Relaxed structures: Ni3Ru

In Ni3Ru, every Ru atom was replaced by Sn or Sb. Each began in the structure of Ni3Ru, and the atoms and the lattice relaxed within its symmetry.

Ni3Sb (R-3m), held on the lattice of Ni3Ru, spin-polarized, relaxed in PBE:
{"group": "R-3m", "cell": {"a": 2.577, "c": 24.623}, "sites": [["Ni", "3b", 0, 0, 0.5], ["Ni", "6c", 0, 0, 0.2448], ["Sb", "3a", 0, 0, 0]]}
